Mo3Mn2FeB (Fd-3m)

The starting structure is that of Mo3Mn3C (Fd-3m), with the Mn on one of its sites replaced by Fe, and C replaced by B.

Method
VASP relaxed the atoms and the lattice in PBE, with PBE PAW potentials (B, Mn_pv, Fe_pv, Mo_pv), a 520 eV cutoff, Gaussian smearing of 0.1 eV and 4×4×4 k-points along the computed cell's own vectors. The spins are collinear and spin–orbit coupling is left out, so no moment has an orbital part. An atom's moment is the part within a sphere round it, so the atoms' moments needn't add up to the cell's. In a test, such moments on V to Ni lay typically 0.2 to 0.4 μB from measured ordered moments.

Computing times, on virtual CPUs of a shared Intel Xeon server
Method | k-points | Work | Runs | Total CPU time
PBE (VASP) | 4×4×4 | 1 cell of 28 atoms, relaxed | 4 | 9.8 h
A total includes any relaxation, mostly from another method's geometry, and further runs for band edges, spin states, other properties or references, whose cells and meshes can differ.

The PBE formation energy is against the pure elements, each relaxed by the same method, and has no fitted corrections. In a test on known compounds, such values lay typically 0.05 eV per atom from measured enthalpies, and over 0.18 in one case of ten. It doesn't show whether the crystal is stable against other compounds.

Structure
The crystal is cubic, Fd-3m (No. 227, origin choice 1), with a = 11.179 Å. These and the sites are of the conventional cell, and the computed one has 28 atoms.

Element | Site | Position | Spin moment in PBE (μB)
B | 16c | 0.1250, 0.1250, 0.1250 | 0.00
Mn | 32e | 0.0787, 0.0787, 0.4213 | 0.96
Fe | 16d | 0.1250, 0.1250, 0.6250 | 0.98
Mo | 48f | 0, 0, 0.2013 | −0.17

Results
Property | Method and value
Net spin moment of the 28-atom cell | PBE gives 9.61 μB
Formation energy | PBE gives −0.047 eV/atom
Volume | PBE gives 12.47 Å³ per atom

In PBE the state given has parallel spins, and no gap or one of under 0.1 eV. Its spins started with sizes of 4 μB on Mn and 3 μB on Fe. The crystal was first relaxed from a start with parallel spins, and two other patterns of signs were then tried at that geometry. Both ended with much the same moments as the first. An order that wasn't tried may lie lower. The relaxation kept the symmetry of the atoms and their starting spins. Any distortions of under 0.02 Å were then averaged out.